Relaxed structures: AlVRe2

A uniaxial stress strained AlVRe2 along [001]. Positive strain is tensile. The atoms and the rest of the lattice relaxed, so that the only stress is the imposed one.

AlVRe2 (F-43m), -1.5% uniaxial strain along [001], relaxed in PBEsol (GPAW):
{"group": "I-4m2", "cell": {"a": 4.324, "c": 5.984}, "sites": [["Al", "2a", 0, 0, 0], ["Re", "2b", 0, 0, 0.5], ["Re", "2c", 0, 0.5, 0.25], ["V", "2d", 0, 0.5, 0.75]]}

AlVRe2 (F-43m), +1.5% uniaxial strain along [001], relaxed in PBEsol (GPAW):
{"group": "I-4m2", "cell": {"a": 4.268, "c": 6.166}, "sites": [["Al", "2a", 0, 0, 0], ["Re", "2b", 0, 0, 0.5], ["Re", "2d", 0, 0.5, 0.75], ["V", "2c", 0, 0.5, 0.25]]}

AlVRe2 (F-43m), +3% uniaxial strain along [001], relaxed in PBEsol (GPAW):
{"group": "I-4m2", "cell": {"a": 4.242, "c": 6.257}, "sites": [["Al", "2a", 0, 0, 0], ["Re", "2b", 0, 0, 0.5], ["Re", "2d", 0, 0.5, 0.75], ["V", "2c", 0, 0.5, 0.25]]}

AlVRe2 (F-43m), +3% uniaxial strain along [001], other dimensions held, relaxed in PBEsol (GPAW):
{"group": "I-4m2", "cell": {"a": 4.296, "c": 6.257}, "sites": [["Al", "2a", 0, 0, 0], ["Re", "2b", 0, 0, 0.5], ["Re", "2d", 0, 0.5, 0.75], ["V", "2c", 0, 0.5, 0.25]]}
